Co3Pt2Cu2 (I4/mmm)

This crystal was derived from Co3Pt2Ni2 (I4/mmm; itself made from Ni by substitution) by replacing Ni by Cu.

Method
We optimised the atoms and lattice with plane-wave PBE in VASP, keeping the symmetry. For comparison we relaxed it with the machine-learned potential PET-OMat-S.

Computing times, on virtual CPUs of a shared server
Method | k-points | One run
PBE (VASP) | 14×14×14 | 2.8 min on 12 CPUs
PET-OMat-S | n/a | under 1 s on 1 CPU
One run is the wall time to compute the 7-atom cell from scratch, at fixed geometry with those k-points, plus any analysis of its bands, orbitals and charges, which differs between methods.

The density of states is a broadened average over interpolated bands, and can be 20% or more from the value at the Fermi level itself. Bulk Co3Pt2Cu2 was computed with parallel spins. At its relaxed geometry under PBE, the lower of two antiparallel starts ends within 15 meV per magnetic atom, so the true order is left open.

Structure
The crystal is tetragonal (I4/mmm). Its primitive cell in POSCAR format:
Co3Pt2Cu2
1.0
0 -2.6866 0
-2.6866 0 0
1.3433 -1.3433 -12.3178
Co Cu Pt
3 2 2
Direct
0.564 0.436 0.8721
0 0 0
0.436 0.564 0.1279
0.2845 0.7155 0.431
0.7155 0.2845 0.569
0.8616 0.1384 0.2769
0.1384 0.8616 0.7231

Stability
At 0 K, PET-OMat-S finds no imaginary vibration at the zone centre.

Properties
Property | PBE | PET-OMat-S
Formation energy (eV/atom) | −0.047 | −0.056
Spin moment per atom (μB) | 0.82 | n/a
Volume per atom (Å³) | 12.70 | 12.63
Bulk modulus (GPa) | n/a | 187
Density of states at E_F (states/eV per atom) | 0.88 | n/a

It has no band gap in PBE, and the states at the Fermi level are mainly Co d.